Relaxed structures: Fe2Co3Ga

In Fe2Co3Ga, every Ga atom was replaced by Al, Ge or In. Each began in the structure of Fe2Co3Ga, and the atoms and the lattice relaxed within its symmetry.

Fe2Co3Ga (C2/m), spin-polarized, relaxed in PBEsol:
{"group": "C2/m", "cell": {"a": 8.357, "b": 3.88, "c": 4.849, "beta": 121.77}, "sites": [["Co", "2a", 0, 0, 0], ["Co", "4i", 0.1676, 0.5, 0.8395], ["Fe", "4i", 0.1623, 0.5, 0.3305], ["Ga", "2c", 0, 0, 0.5]]}

Fe2Co3Al (C2/m), spin-polarized, relaxed in HSE06:
{"group": "C2/m", "cell": {"a": 8.65, "b": 4.066, "c": 4.99, "beta": 124.25}, "sites": [["Al", "2c", 0, 0, 0.5], ["Co", "2a", 0, 0, 0], ["Co", "4i", 0.1762, 0.5, 0.5023], ["Fe", "4i", 0.1524, 0.5, 0.9749]]}

Fe2Co3Ge (C2/m), spin-polarized, relaxed in HSE06 (doubtful):
{"group": "C2/m", "cell": {"a": 8.676, "b": 4.073, "c": 5.012, "beta": 124.52}, "sites": [["Co", "2a", 0, 0, 0], ["Co", "4i", 0.1721, 0.5, 0.5007], ["Fe", "4i", 0.1547, 0.5, 0.9814], ["Ge", "2c", 0, 0, 0.5]]}
